Computed properties of AlB7P8 (P-6m2)

AlB7P8 was derived from AlB7N8 (P-6m2; itself made from BN by substitution) by replacing N by P.

How was it computed?
The geometry is from PBE+D3(BJ) (Quantum ESPRESSO, 40 Ry cutoff) under symmetry constraints.

Computing times, on virtual CPUs of a shared server
Method | k-points | One run
PBE+D3(BJ) (Quantum ESPRESSO) | 5×5×3 | 2.4 min on 2 CPUs
One run is the wall time to compute the 16-atom cell from scratch, at fixed geometry with those k-points, plus any analysis of its bands, orbitals and charges, which differs between methods.

The cell's proportions changed by 23% as it relaxed. A machine-learned potential finds that this structure, once disturbed, distorts and gains at least 96 meV per atom. The formation energy's elemental references include orthorhombic P.

Where are the atoms?
Hexagonal, P-6m2 (No. 187), with a = 6.590 Å, c = 6.863 Å
B 3k (0.1668, 0.3335, 1/2), 3j (0.1657, 0.3315, 0), 1f (2/3, 1/3, 1/2)
P 1a (0, 0, 0), 3k (0.3332, 0.1666, 1/2), 3j (0.0354, 0.5177, 0), 1d (1/3, 2/3, 1/2)
Al 1e (2/3, 1/3, 0)

Al has 3 P at 2.10 Å; B has 3 P at 1.82 to 1.90 Å.

What does the calculation predict?
Property | PBE+D3(BJ)
Formation energy (eV/atom) | 0.143
Volume per atom (Å³) | 16.13

It has no band gap in PBE+D3(BJ).

What is known of its stability?
In PBE+D3(BJ) it is unstable against its elements.